Relaxed structures from a DFT study of H on O's site in HfO2 (P21/c)

They can include metastable forms and reference structures, such as a clean host or a free molecule. Learned potentials proposed many of the starting structures, and made any amorphous part.

A periodic cell (HHf24O47, charge +1), relaxed in r2SCAN:
72
Lattice="5.9776 -5.1817 -5.2301 5.9776 5.1817 -5.2301 3.3847 0 10.4407" pbc="T T T"
O 8.478 0.89 -7.045
Hf 10.17 -0.215 -6.751
Hf 7.288 -2.798 -6.294
Hf 7.298 2.397 -6.337
O 9.003 -1.703 -6.024
O 10.842 1.244 -5.333
O 11.325 -1.263 -5.113
O 6.222 3.933 -5.115
O 6.19 -1.256 -5.027
O 8.041 -3.464 -4.423
O 8.06 1.74 -4.442
Hf 9.779 2.823 -4.161
Hf 9.756 -2.377 -4.137
Hf 11.969 0.19 -3.693
Hf 6.913 0.282 -3.737
O 8.555 -0.886 -3.409
O 5.337 -3.728 -2.708
O 5.311 1.311 -2.735
O 10.395 1.333 -2.739
O 10.885 -1.332 -2.498
O 5.77 3.863 -2.498
H 5.799 -1.28 -2.442
O 7.616 -4.337 -1.796
O 2.493 0.881 -1.791
O 7.595 0.863 -1.82
O 12.72 0.864 -1.82
Hf 4.176 -0.168 -1.505
Hf 9.312 -0.218 -1.526
Hf 14.439 -0.219 -1.546
Hf 6.437 2.387 -1.087
Hf 6.468 -2.856 -1.025
O 3.047 -1.707 -0.814
O 8.138 -1.722 -0.804
O 8.166 3.451 -0.826
O 9.966 1.248 -0.129
O 4.852 1.272 -0.114
O 10.455 -1.268 0.122
O 5.37 -1.244 0.058
O 7.183 -3.48 0.809
O 7.177 1.726 0.793
O 12.265 1.71 0.77
Hf 8.904 -2.374 1.098
Hf 8.898 2.808 1.069
Hf 0.896 0.218 1.533
Hf 6.013 0.223 1.513
Hf 11.098 0.209 1.519
O 2.612 -0.862 1.789
O 7.728 -0.864 1.796
O 12.837 -0.852 1.792
O 7.72 4.303 1.8
O 9.563 -3.845 2.488
O 4.436 1.335 2.497
O 9.541 1.342 2.483
O 4.93 -1.341 2.693
O 10.05 3.857 2.703
O 10.027 -1.324 2.753
O 6.743 0.87 3.409
Hf 3.365 -0.22 3.689
Hf 8.45 -0.203 3.699
Hf 5.544 -2.821 4.103
Hf 5.569 2.372 4.138
O 7.282 -1.736 4.38
O 7.288 3.46 4.415
O 9.1 -3.928 5.099
O 4.006 1.247 5.112
O 9.129 1.273 5.085
O 4.508 -1.258 5.326
O 6.322 1.716 6.029
Hf 7.973 -2.409 6.246
Hf 8.028 2.817 6.297
Hf 5.145 0.214 6.739
O 6.93 -0.864 7.047

A periodic cell (HHf24O47, charge -1), relaxed in r2SCAN:
72
Lattice="5.9776 -5.1817 -5.2301 5.9776 5.1817 -5.2301 3.3847 0 10.4407" pbc="T T T"
O 8.417 0.864 -6.989
Hf 10.173 -0.204 -6.724
Hf 7.295 -2.796 -6.316
Hf 7.272 2.402 -6.302
O 8.997 -1.715 -6.02
O 10.801 1.28 -5.323
O 6.221 -1.198 -5.097
O 11.334 -1.235 -5.109
O 6.192 3.975 -5.086
O 8.147 -3.539 -4.508
O 8.008 1.766 -4.389
Hf 9.765 -2.365 -4.156
Hf 9.754 2.832 -4.131
Hf 4.723 -2.344 -4.028
Hf 6.856 -4.865 -3.659
Hf 6.887 0.238 -3.707
Hf 11.974 0.261 -3.712
O 8.616 -0.831 -3.442
H 6.617 -2.36 -3.071
O 5.123 -3.941 -2.675
O 5.304 1.318 -2.732
O 10.403 1.359 -2.718
O 10.905 -1.315 -2.49
O 5.754 3.832 -2.482
O 2.482 0.919 -1.857
O 7.565 -4.339 -1.777
O 7.598 0.856 -1.801
O 12.725 0.906 -1.813
Hf 4.189 -0.226 -1.512
Hf 9.339 -0.201 -1.525
Hf 14.439 -0.184 -1.521
Hf 6.369 -2.74 -1.183
Hf 6.427 2.377 -1.095
O 2.997 -1.691 -0.771
O 8.126 -1.695 -0.839
O 8.154 3.451 -0.808
O 4.883 1.283 -0.118
O 9.979 1.272 -0.115
O 5.34 -1.224 0.091
O 10.442 -1.24 0.114
O 7.151 -3.433 0.787
O 7.176 1.736 0.809
O 12.294 1.736 0.826
Hf 8.855 -2.364 1.064
Hf 8.884 2.83 1.089
Hf 5.993 0.239 1.523
Hf 11.112 0.241 1.533
O 2.581 -0.86 1.831
O 7.699 -0.857 1.808
O 12.785 -0.894 1.823
O 7.71 4.332 1.811
O 9.514 -3.835 2.482
O 4.423 1.35 2.497
O 9.526 1.361 2.488
O 4.916 -1.316 2.728
O 10.001 -1.323 2.728
O 10.019 3.87 2.737
O 6.74 0.9 3.406
Hf 3.324 -0.207 3.698
Hf 8.451 -0.204 3.708
Hf 5.564 2.394 4.137
Hf 5.595 -2.779 4.18
O 7.276 3.495 4.427
O 7.29 -1.681 4.456
O 9.125 -3.878 5.124
O 3.99 1.277 5.1
O 9.099 1.294 5.097
O 4.473 -1.238 5.346
O 6.318 1.728 6.006
Hf 8.032 2.835 6.32
Hf 5.146 0.244 6.744
O 6.841 -0.863 7.041

A periodic cell (HHf24O47, charge -3), relaxed in r2SCAN:
72
Lattice="5.9776 -5.1817 -5.2301 5.9776 5.1817 -5.2301 3.3847 0 10.4407" pbc="T T T"
O 8.438 0.844 -6.988
Hf 10.204 -0.211 -6.736
Hf 7.32 -2.823 -6.336
Hf 7.304 2.395 -6.27
O 9.041 -1.747 -6.049
O 10.765 1.274 -5.333
O 6.265 -1.241 -5.134
O 11.356 -1.231 -5.118
O 6.184 3.952 -5.088
O 8.164 -3.531 -4.511
O 7.982 1.813 -4.35
Hf 9.789 -2.38 -4.176
Hf 9.741 2.828 -4.162
Hf 4.77 -2.354 -3.948
Hf 6.881 -4.891 -3.683
Hf 6.849 0.174 -3.704
Hf 11.98 0.271 -3.726
O 8.636 -0.835 -3.467
H 6.61 -2.362 -3.133
O 5.184 -4.058 -2.743
O 5.259 1.39 -2.717
O 10.421 1.358 -2.728
O 10.921 -1.328 -2.506
O 5.802 3.828 -2.487
O 2.476 0.883 -1.862
O 7.597 -4.316 -1.811
O 7.626 0.868 -1.809
O 12.732 0.897 -1.81
Hf 4.31 -0.314 -1.639
Hf 9.345 -0.205 -1.546
Hf 14.453 -0.191 -1.527
Hf 6.311 -2.701 -1.251
Hf 6.431 2.354 -1.113
O 8.141 -1.687 -0.853
O 8.159 3.455 -0.805
O 2.958 -1.69 -0.745
O 4.921 1.274 -0.108
O 9.986 1.267 -0.122
O 5.369 -1.232 0.094
O 10.461 -1.24 0.1
O 7.148 -3.439 0.79
O 7.205 1.723 0.802
O 12.294 1.733 0.831
Hf 8.849 -2.368 1.031
Hf 8.898 2.823 1.088
Hf 5.992 0.227 1.5
Hf 11.127 0.237 1.528
O 7.713 -0.862 1.792
O 12.795 -0.911 1.813
O 2.61 -0.847 1.835
O 7.716 4.329 1.802
O 9.499 -3.834 2.468
O 4.441 1.347 2.492
O 9.546 1.348 2.48
O 4.929 -1.312 2.731
O 10.019 -1.337 2.707
O 10.018 3.857 2.736
O 6.762 0.902 3.39
Hf 3.317 -0.205 3.693
Hf 8.467 -0.23 3.704
Hf 5.581 2.381 4.128
Hf 5.615 -2.771 4.184
O 7.286 -1.669 4.431
O 7.281 3.492 4.408
O 9.165 -3.912 5.103
O 3.999 1.276 5.09
O 9.092 1.254 5.104
O 4.477 -1.247 5.347
O 6.327 1.725 5.988
Hf 8.05 2.822 6.325
Hf 5.164 0.238 6.762
O 6.833 -0.858 6.993

A periodic cell (HHf24O47, charge -2, atomic moments summing to 0.7 μB), relaxed in r2SCAN:
72
Lattice="5.9776 -5.1817 -5.2301 5.9776 5.1817 -5.2301 3.3847 0 10.4407" pbc="T T T"
O 8.426 0.858 -6.986
Hf 10.186 -0.206 -6.725
Hf 7.31 -2.812 -6.325
Hf 7.287 2.399 -6.278
O 9.015 -1.727 -6.027
O 10.779 1.282 -5.328
O 6.235 -1.217 -5.105
O 11.34 -1.23 -5.107
O 6.183 3.968 -5.081
O 8.157 -3.539 -4.51
O 7.992 1.787 -4.365
Hf 9.774 -2.37 -4.162
Hf 9.741 2.833 -4.14
Hf 4.741 -2.359 -3.994
Hf 6.867 -4.873 -3.666
Hf 6.858 0.208 -3.694
Hf 11.976 0.27 -3.717
O 8.616 -0.837 -3.446
H 6.604 -2.385 -3.118
O 5.147 -4.013 -2.717
O 5.284 1.364 -2.73
O 10.412 1.359 -2.721
O 10.909 -1.319 -2.494
O 5.773 3.832 -2.478
O 2.483 0.905 -1.861
O 7.579 -4.321 -1.792
O 7.619 0.878 -1.801
O 12.729 0.906 -1.81
Hf 4.256 -0.272 -1.571
Hf 9.338 -0.201 -1.532
Hf 14.444 -0.187 -1.522
Hf 6.336 -2.714 -1.218
Hf 6.428 2.369 -1.099
O 8.132 -1.689 -0.841
O 8.153 3.461 -0.796
O 2.968 -1.683 -0.746
O 4.904 1.278 -0.112
O 9.981 1.272 -0.114
O 5.349 -1.229 0.098
O 10.448 -1.239 0.112
O 7.147 -3.434 0.79
O 7.188 1.732 0.812
O 12.29 1.732 0.832
Hf 8.849 -2.366 1.051
Hf 8.89 2.829 1.095
Hf 5.991 0.235 1.515
Hf 11.114 0.239 1.536
O 2.588 -0.856 1.844
O 7.702 -0.86 1.805
O 12.781 -0.907 1.826
O 7.711 4.333 1.811
O 9.509 -3.836 2.476
O 4.43 1.35 2.497
O 9.533 1.354 2.488
O 4.918 -1.312 2.735
O 10.006 -1.33 2.725
O 10.018 3.864 2.742
O 6.747 0.901 3.403
Hf 3.318 -0.204 3.701
Hf 8.456 -0.216 3.712
Hf 5.57 2.39 4.135
Hf 5.602 -2.774 4.184
O 7.275 3.497 4.421
O 7.286 -1.676 4.45
O 9.144 -3.892 5.112
O 3.993 1.278 5.098
O 9.091 1.276 5.104
O 4.475 -1.241 5.353
O 6.32 1.728 5.999
Hf 8.037 2.835 6.327
Hf 5.158 0.242 6.756
O 6.848 -0.858 7.02

A periodic cell (HHf24O47, atomic moments summing to 0.7 μB), relaxed in r2SCAN:
72
Lattice="5.9776 -5.1817 -5.2301 5.9776 5.1817 -5.2301 3.3847 0 10.4407" pbc="T T T"
O 8.48 0.89 -7.04
Hf 10.187 -0.216 -6.756
Hf 7.3 -2.82 -6.307
Hf 7.293 2.393 -6.319
O 9.012 -1.711 -6.034
O 10.815 1.255 -5.344
O 11.332 -1.254 -5.117
O 6.202 3.926 -5.106
O 6.194 -1.266 -5.029
O 8.057 -3.468 -4.433
O 8.051 1.74 -4.426
Hf 9.77 2.824 -4.153
Hf 9.769 -2.38 -4.15
Hf 11.971 0.213 -3.707
Hf 6.909 0.26 -3.736
O 8.585 -0.876 -3.424
O 5.35 -3.838 -2.743
O 5.318 1.309 -2.747
O 10.404 1.339 -2.738
H 5.907 -1.257 -2.5
O 10.896 -1.333 -2.498
O 5.771 3.836 -2.496
O 7.608 -4.319 -1.803
O 2.49 0.86 -1.804
O 7.614 0.87 -1.82
O 12.72 0.872 -1.821
Hf 4.219 -0.259 -1.55
Hf 9.323 -0.219 -1.529
Hf 14.437 -0.214 -1.541
Hf 6.404 -2.802 -1.08
Hf 6.432 2.367 -1.091
O 2.98 -1.677 -0.757
O 8.138 -1.708 -0.809
O 8.157 3.452 -0.812
O 4.869 1.258 -0.118
O 9.975 1.253 -0.127
O 10.454 -1.261 0.123
O 5.376 -1.243 0.086
O 7.151 -3.454 0.791
O 7.181 1.722 0.799
O 12.275 1.718 0.792
Hf 8.88 -2.371 1.079
Hf 8.895 2.81 1.075
Hf 0.907 0.219 1.525
Hf 6.004 0.227 1.518
Hf 11.097 0.213 1.525
O 2.611 -0.873 1.823
O 7.72 -0.866 1.807
O 12.83 -0.859 1.795
O 7.719 4.314 1.798
O 9.543 -3.84 2.481
O 4.433 1.337 2.496
O 9.54 1.34 2.482
O 4.928 -1.332 2.71
O 10.039 3.857 2.712
O 10.025 -1.326 2.753
O 6.743 0.876 3.415
Hf 3.344 -0.213 3.7
Hf 8.446 -0.22 3.71
Hf 5.56 -2.806 4.121
Hf 5.567 2.375 4.137
O 7.28 -1.729 4.407
O 7.285 3.464 4.413
O 9.114 -3.929 5.094
O 3.999 1.257 5.11
O 9.121 1.262 5.088
O 4.497 -1.256 5.337
O 6.309 1.734 6.027
Hf 7.994 -2.406 6.321
Hf 8.029 2.813 6.305
Hf 5.143 0.225 6.745
O 6.921 -0.82 6.993

A periodic cell (HHf24O47, charge +1), relaxed in r2SCAN:
72
Lattice="5.9776 -5.1817 -5.2301 5.9776 5.1817 -5.2301 3.3847 0 10.4407" pbc="T T T"
O 8.492 0.878 -7.041
Hf 10.19 -0.229 -6.749
Hf 7.291 -2.801 -6.309
Hf 7.305 2.369 -6.326
O 9.018 -1.733 -6.034
O 10.823 1.261 -5.346
O 6.22 -1.258 -5.106
O 11.324 -1.261 -5.122
O 6.221 3.924 -5.126
O 8.024 -3.463 -4.378
O 8.027 1.744 -4.414
Hf 9.75 -2.378 -4.138
Hf 9.735 2.803 -4.136
Hf 6.866 0.223 -3.703
Hf 11.979 0.202 -3.722
O 8.591 -0.852 -3.44
O 5.426 -3.834 -2.69
O 10.414 1.331 -2.743
O 5.294 1.353 -2.73
O 5.772 -1.305 -2.497
O 10.898 -1.341 -2.511
O 5.811 3.87 -2.5
H 7.661 -4.316 -1.831
O 2.484 0.875 -1.8
O 7.612 0.874 -1.805
O 12.738 0.875 -1.849
Hf 14.44 -0.223 -1.561
Hf 4.196 -0.193 -1.532
Hf 9.326 -0.216 -1.544
Hf 6.374 -2.731 -1.058
Hf 6.439 2.382 -1.096
O 8.162 -1.78 -0.871
O 3.039 -1.706 -0.789
O 8.142 3.522 -0.812
O 4.872 1.25 -0.114
O 9.991 1.253 -0.131
O 5.368 -1.276 0.106
O 10.453 -1.266 0.102
O 7.202 -3.519 0.717
O 7.192 1.723 0.788
O 12.318 1.701 0.79
Hf 8.9 -2.393 1.062
Hf 8.905 2.807 1.075
Hf 0.871 0.177 1.476
Hf 6.023 0.231 1.512
Hf 11.121 0.208 1.511
O 7.718 -0.894 1.778
O 12.852 -0.865 1.796
O 2.603 -0.837 1.848
O 7.718 4.296 1.797
O 9.544 -3.846 2.477
O 4.426 1.323 2.496
O 9.554 1.329 2.478
O 4.932 -1.347 2.722
O 10.039 -1.339 2.718
O 10.038 3.84 2.708
O 6.748 0.866 3.397
Hf 3.445 -0.262 3.705
Hf 8.469 -0.221 3.682
Hf 5.596 -2.833 4.136
Hf 5.574 2.377 4.126
O 7.3 -1.723 4.416
O 7.29 3.459 4.407
O 9.11 -3.937 5.097
O 3.997 1.235 5.091
O 9.118 1.253 5.089
O 4.51 -1.268 5.326
O 6.307 1.723 6.02
Hf 8.04 -2.368 6.3
Hf 8.024 2.802 6.295
Hf 5.141 0.215 6.747
O 6.854 -0.873 7.023

A periodic cell (HHf24O47, charge -1), relaxed in r2SCAN:
72
Lattice="5.9776 -5.1817 -5.2301 5.9776 5.1817 -5.2301 3.3847 0 10.4407" pbc="T T T"
O 8.517 0.907 -7.039
Hf 10.321 -0.18 -6.735
Hf 7.334 -2.808 -6.322
Hf 7.312 2.363 -6.307
O 9.044 -1.707 -6.042
O 10.679 1.299 -5.259
O 6.229 -1.253 -5.121
O 11.346 -1.332 -5.115
O 6.205 3.949 -5.114
O 8.056 -3.488 -4.465
O 7.994 1.762 -4.384
Hf 9.749 -2.376 -4.16
Hf 9.75 2.811 -4.122
Hf 11.981 0.209 -3.78
Hf 6.863 0.204 -3.693
O 8.578 -0.872 -3.423
O 5.301 -3.84 -2.767
O 5.283 1.303 -2.738
O 10.411 1.336 -2.713
O 5.762 -1.351 -2.504
O 10.901 -1.337 -2.521
O 5.797 3.776 -2.538
H 7.817 -4.038 -2.016
O 12.737 0.877 -1.852
O 7.608 0.847 -1.805
O 2.514 0.874 -1.832
Hf 14.44 -0.21 -1.556
Hf 4.227 -0.242 -1.528
Hf 9.332 -0.237 -1.533
Hf 6.414 -2.92 -1.059
Hf 6.43 2.35 -1.092
O 8.183 -1.753 -0.818
O 3.012 -1.681 -0.757
O 8.148 3.446 -0.81
O 4.861 1.228 -0.119
O 9.988 1.245 -0.115
O 5.366 -1.276 0.114
O 10.497 -1.259 0.105
O 7.193 -3.445 0.804
O 7.187 1.697 0.797
O 12.308 1.711 0.773
Hf 8.904 -2.364 1.061
Hf 8.897 2.794 1.077
Hf 0.86 0.204 1.541
Hf 6 0.206 1.512
Hf 11.156 0.214 1.538
O 7.715 -0.878 1.807
O 12.863 -0.869 1.793
O 7.73 4.307 1.778
O 2.568 -0.82 1.884
O 9.557 -3.849 2.473
O 4.441 1.328 2.489
O 9.556 1.327 2.491
O 4.898 -1.328 2.741
O 10.045 -1.33 2.712
O 10.034 3.84 2.721
O 6.749 0.869 3.405
Hf 3.359 -0.228 3.709
Hf 8.467 -0.22 3.68
Hf 5.579 -2.838 4.131
Hf 5.568 2.377 4.115
O 7.283 -1.709 4.409
O 7.293 3.455 4.395
O 9.108 -3.911 5.079
O 3.985 1.255 5.09
O 9.113 1.252 5.091
O 4.48 -1.26 5.331
O 6.306 1.713 6.008
Hf 8.056 -2.365 6.29
Hf 8.028 2.799 6.296
Hf 5.141 0.209 6.744
O 6.831 -0.901 7.03

A periodic cell (HHf24O47, atomic moments summing to 0.7 μB), relaxed in r2SCAN:
72
Lattice="5.9776 -5.1817 -5.2301 5.9776 5.1817 -5.2301 3.3847 0 10.4407" pbc="T T T"
O 8.506 0.9 -7.043
Hf 10.256 -0.194 -6.741
Hf 7.312 -2.796 -6.321
Hf 7.306 2.365 -6.315
O 9.031 -1.714 -6.036
O 10.71 1.29 -5.281
O 6.223 -1.254 -5.116
O 11.336 -1.286 -5.118
O 6.209 3.938 -5.124
O 8.035 -3.467 -4.415
O 8 1.759 -4.395
Hf 9.75 -2.37 -4.149
Hf 9.744 2.806 -4.131
Hf 6.859 0.213 -3.695
Hf 11.969 0.213 -3.742
O 8.583 -0.856 -3.429
O 5.369 -3.849 -2.747
O 5.286 1.338 -2.731
O 10.408 1.336 -2.715
O 5.761 -1.332 -2.505
O 10.897 -1.336 -2.515
O 5.817 3.842 -2.519
H 7.694 -4.276 -1.878
O 2.499 0.878 -1.815
O 7.605 0.864 -1.802
O 12.735 0.877 -1.849
Hf 14.436 -0.215 -1.564
Hf 4.216 -0.219 -1.528
Hf 9.32 -0.23 -1.533
Hf 6.39 -2.849 -1.057
Hf 6.433 2.375 -1.094
O 8.173 -1.772 -0.842
O 3.018 -1.687 -0.77
O 8.142 3.501 -0.81
O 4.864 1.25 -0.117
O 9.986 1.252 -0.118
O 5.365 -1.267 0.107
O 10.477 -1.262 0.105
O 7.191 -3.481 0.775
O 7.189 1.715 0.787
O 12.316 1.704 0.781
Hf 8.897 -2.377 1.058
Hf 8.899 2.805 1.078
Hf 0.867 0.193 1.479
Hf 6.01 0.222 1.507
Hf 11.135 0.213 1.526
O 7.713 -0.884 1.794
O 12.855 -0.868 1.803
O 7.715 4.3 1.792
O 2.583 -0.824 1.864
O 9.55 -3.846 2.472
O 4.426 1.328 2.492
O 9.552 1.331 2.485
O 4.918 -1.335 2.731
O 10.039 -1.33 2.715
O 10.032 3.843 2.712
O 6.745 0.873 3.397
Hf 3.417 -0.249 3.7
Hf 8.463 -0.217 3.681
Hf 5.586 -2.835 4.138
Hf 5.568 2.38 4.122
O 7.29 -1.714 4.416
O 7.288 3.461 4.405
O 9.116 -3.922 5.077
O 3.991 1.243 5.087
O 9.11 1.254 5.091
O 4.496 -1.264 5.327
O 6.306 1.72 6.014
Hf 8.048 -2.362 6.297
Hf 8.022 2.805 6.297
Hf 5.141 0.215 6.746
O 6.838 -0.886 7.03

A periodic cell (HHf48O95, charge +1), relaxed in r2SCAN:
144
Lattice="-4.249 10.3634 -5.2171 -4.249 -10.3634 -5.2171 -6.8419 0 10.4537" pbc="T T T"
Hf -7.624 0.18 -8.95
O -9.044 1.346 -7.892
O -8.668 -1.314 -7.697
O -6.856 -4.294 -7.02
H -6.81 0.87 -7.03
Hf -10.263 -0.226 -6.719
Hf -8.037 -2.802 -6.292
Hf -8.097 2.447 -6.26
O -6.317 3.407 -6.067
O -6.345 -1.648 -6.001
O -4.499 -9.116 -5.325
O -4.496 -3.92 -5.331
O -4.501 1.241 -5.341
O -9.619 1.26 -5.321
O -4.494 6.436 -5.332
O -9.129 -1.256 -5.086
O -7.272 1.663 -4.48
O -7.289 -3.457 -4.415
O -7.298 6.906 -4.399
Hf -5.573 -7.547 -4.124
Hf -10.697 -2.374 -4.113
Hf -5.582 -2.366 -4.12
Hf -5.576 2.794 -4.137
Hf -5.585 7.983 -4.126
Hf -8.476 -4.958 -3.689
Hf -3.359 -4.957 -3.688
Hf -8.475 0.208 -3.679
Hf -3.354 0.22 -3.684
Hf -8.471 5.403 -3.673
Hf -3.36 5.398 -3.688
O -6.757 -6.046 -3.409
O -11.872 -0.87 -3.389
O -6.762 -0.881 -3.386
O -6.76 4.291 -3.421
O -10.043 -3.844 -2.711
O -4.929 -3.834 -2.715
O -10.041 1.335 -2.71
O -4.926 1.339 -2.724
O -4.925 6.525 -2.718
O -4.461 -6.491 -2.483
O -9.558 -1.331 -2.471
O -4.441 -1.328 -2.487
O -9.555 3.848 -2.483
O -4.441 3.85 -2.487
O -7.735 -4.298 -1.799
O -2.622 -4.323 -1.788
O -12.849 0.87 -1.772
O -7.717 0.89 -1.81
O -2.616 0.873 -1.8
O -7.723 6.052 -1.8
Hf -6.033 -5.379 -1.52
Hf -11.127 -0.212 -1.502
Hf -6.011 -0.216 -1.51
Hf -6.008 4.962 -1.516
Hf -8.908 -2.799 -1.064
Hf -3.794 -2.805 -1.076
Hf -8.902 2.378 -1.071
Hf -3.786 2.38 -1.075
Hf -8.906 7.554 -1.071
O -7.184 -6.895 -0.786
O -12.312 -1.708 -0.767
O -7.191 -1.712 -0.782
O -2.07 -1.726 -0.8
O -7.185 3.467 -0.791
O -2.067 3.465 -0.789
O -7.186 8.644 -0.793
O -10.481 -3.916 -0.095
O -5.358 -3.935 -0.1
O -10.47 1.26 -0.096
O -5.345 1.259 -0.104
O -10.471 6.438 -0.099
O -5.356 6.44 -0.11
O -4.859 -6.455 0.118
O -9.989 -6.434 0.135
O -9.996 -1.252 0.145
O -4.871 -1.258 0.13
O -9.988 3.925 0.133
O -4.872 3.927 0.126
O -8.165 -8.643 0.824
O -13.28 -3.452 0.831
O -8.16 -3.462 0.822
O -8.152 1.719 0.815
O -3.027 1.718 0.819
O -8.16 6.901 0.817
O -13.287 1.716 0.873
Hf -6.461 -7.56 1.108
Hf -11.565 -2.374 1.105
Hf -6.444 -2.371 1.102
Hf -11.56 2.807 1.109
Hf -6.438 2.812 1.099
Hf -9.337 -4.964 1.541
Hf -9.323 0.226 1.534
Hf -4.217 0.219 1.536
Hf -9.333 5.395 1.539
O -7.621 -6.053 1.824
O -7.617 -0.869 1.823
O -2.483 -0.857 1.816
O -12.731 4.323 1.817
O -7.616 4.311 1.821
O -12.742 -0.846 1.876
O -10.901 -3.844 2.512
O -5.791 -3.846 2.51
O -10.917 1.323 2.517
O -5.782 1.336 2.507
O -10.906 6.509 2.512
O -5.301 -1.332 2.741
O -10.421 3.84 2.742
O -5.303 3.851 2.739
O -10.423 9.024 2.745
O -10.422 -6.518 2.751
O -10.417 -1.34 2.755
O -8.591 -4.325 3.437
O -8.597 0.868 3.431
O -3.46 0.884 3.422
O -8.59 6.053 3.431
Hf -11.988 -5.394 3.716
Hf -6.873 -5.405 3.715
Hf -11.904 -0.256 3.727
Hf -6.872 -0.215 3.712
Hf -11.989 4.963 3.707
Hf -6.873 4.966 3.71
Hf -4.655 2.377 4.147
Hf -9.766 7.546 4.146
Hf -9.772 -7.986 4.161
Hf -9.749 -2.827 4.159
Hf -9.763 2.378 4.151
O -8.052 -6.914 4.438
O -8.044 -1.725 4.431
O -8.052 3.463 4.433
O -6.225 1.258 5.118
O -10.852 -6.438 5.365
O -10.841 -1.262 5.351
O -5.736 -1.255 5.352
O -10.872 3.92 5.354
O -10.851 9.107 5.351
O -9.023 -3.459 6.048
O -9.035 1.729 6.044
Hf -7.301 -2.375 6.322
Hf -7.309 2.809 6.323
Hf -5.091 0.216 6.763
O -8.482 -0.869 7.039
O -8.486 4.315 7.044
O -6.659 1.335 7.733
Hf -7.747 -0.218 8.922

A periodic cell (HHf48O95, charge -1), relaxed in r2SCAN:
144
Lattice="-4.249 10.3634 -5.2171 -4.249 -10.3634 -5.2171 -6.8419 0 10.4537" pbc="T T T"
Hf -7.635 0.21 -8.889
O -8.686 -1.405 -7.744
H -6.643 1.187 -7.25
O -6.858 -4.32 -7.024
Hf -10.139 -0.181 -6.713
Hf -8.047 -2.831 -6.297
Hf -8.054 2.288 -6.276
O -6.325 -1.735 -6.018
O -6.296 3.437 -6.027
O -4.508 -9.096 -5.339
O -4.495 -3.928 -5.332
O -9.749 1.301 -5.252
O -4.514 1.259 -5.341
O -4.488 6.44 -5.336
O -9.105 -1.318 -5.089
O -7.295 -3.475 -4.405
O -7.286 1.743 -4.407
O -7.306 6.907 -4.405
Hf -5.566 -7.535 -4.129
Hf -10.694 -2.363 -4.129
Hf -5.589 -2.377 -4.126
Hf -5.582 2.823 -4.139
Hf -5.586 7.983 -4.126
Hf -8.479 -4.967 -3.678
Hf -3.367 -4.973 -3.68
Hf -8.468 0.217 -3.75
Hf -3.362 0.221 -3.689
Hf -8.477 5.397 -3.691
Hf -3.36 5.399 -3.692
O -6.772 -6.052 -3.404
O -11.88 -0.871 -3.392
O -6.749 -0.866 -3.423
O -6.761 4.316 -3.406
O -4.919 -9.016 -2.75
O -10.046 -3.845 -2.71
O -4.929 -3.842 -2.718
O -10.042 1.339 -2.698
O -4.922 1.338 -2.726
O -4.936 6.488 -2.724
O -4.464 -6.515 -2.499
O -9.56 -1.331 -2.484
O -4.441 -1.331 -2.487
O -4.441 3.846 -2.489
O -9.557 3.855 -2.475
O -7.733 -4.303 -1.793
O -2.62 -4.314 -1.796
O -12.84 0.875 -1.801
O -7.719 0.882 -1.822
O -2.615 0.872 -1.804
O -7.731 6.053 -1.793
Hf -6.005 -5.409 -1.515
Hf -11.119 -0.206 -1.518
Hf -6.017 -0.206 -1.525
Hf -6.016 4.96 -1.518
Hf -8.906 -2.803 -1.076
Hf -3.795 -2.804 -1.078
Hf -8.901 2.366 -1.083
Hf -3.79 2.375 -1.077
Hf -8.876 7.574 -1.073
O -7.205 -6.876 -0.782
O -12.313 -1.695 -0.764
O -7.19 -1.708 -0.796
O -2.07 -1.724 -0.808
O -7.188 3.459 -0.793
O -2.07 3.469 -0.809
O -7.163 8.659 -0.794
O -10.487 -3.904 -0.097
O -5.366 -3.92 -0.111
O -10.468 1.26 -0.1
O -5.356 1.258 -0.112
O -10.47 6.449 -0.105
O -5.365 6.417 -0.104
O -10.001 -6.42 0.127
O -4.877 -6.433 0.121
O -4.871 -1.252 0.127
O -9.999 -1.249 0.143
O -9.992 3.929 0.131
O -4.875 3.918 0.125
O -8.195 -8.611 0.834
O -13.282 -3.44 0.836
O -8.164 -3.447 0.817
O -13.258 1.696 0.781
O -8.155 1.714 0.812
O -3.041 1.731 0.806
O -8.162 6.904 0.815
Hf -6.445 -7.544 1.108
Hf -11.573 -2.352 1.114
Hf -6.438 -2.365 1.094
Hf -11.569 2.807 1.094
Hf -6.438 2.805 1.096
Hf -9.339 -4.953 1.537
Hf -9.335 0.227 1.54
Hf -4.187 0.221 1.55
Hf -9.339 5.402 1.535
O -7.629 -6.022 1.826
O -7.625 -0.872 1.822
O -2.48 -0.862 1.808
O -12.736 4.312 1.821
O -7.621 4.313 1.816
O -12.762 -0.828 1.889
O -10.908 -3.832 2.51
O -5.79 -3.838 2.501
O -10.898 1.339 2.508
O -5.786 1.332 2.502
O -10.904 6.522 2.506
O -10.421 -6.512 2.734
O -5.302 -1.328 2.737
O -5.314 3.846 2.739
O -10.421 3.851 2.74
O -10.425 9.031 2.743
O -10.447 -1.32 2.759
O -8.601 -4.301 3.436
O -8.592 0.872 3.43
O -3.442 0.892 3.419
O -8.595 6.062 3.432
Hf -11.984 -5.399 3.707
Hf -6.877 -5.387 3.708
Hf -11.99 -0.221 3.73
Hf -6.87 -0.215 3.705
Hf -11.999 4.951 3.717
Hf -6.876 4.971 3.708
Hf -9.767 -7.995 4.146
Hf -9.775 2.38 4.144
Hf -4.638 2.365 4.14
Hf -9.771 -2.808 4.16
Hf -9.772 7.563 4.152
O -8.051 -6.895 4.423
O -8.058 -1.713 4.431
O -8.055 3.462 4.42
O -6.232 1.261 5.109
O -10.841 -6.434 5.344
O -5.743 -1.251 5.347
O -10.859 -1.25 5.353
O -10.834 3.93 5.355
O -10.854 9.123 5.352
O -9.032 -3.457 6.047
O -9.033 1.724 6.037
Hf -7.308 -2.373 6.318
Hf -7.306 2.813 6.31
Hf -5.087 0.225 6.751
O -8.485 -0.866 7.039
O -8.478 4.317 7.03
O -6.66 1.336 7.721
Hf -7.742 -0.213 8.934
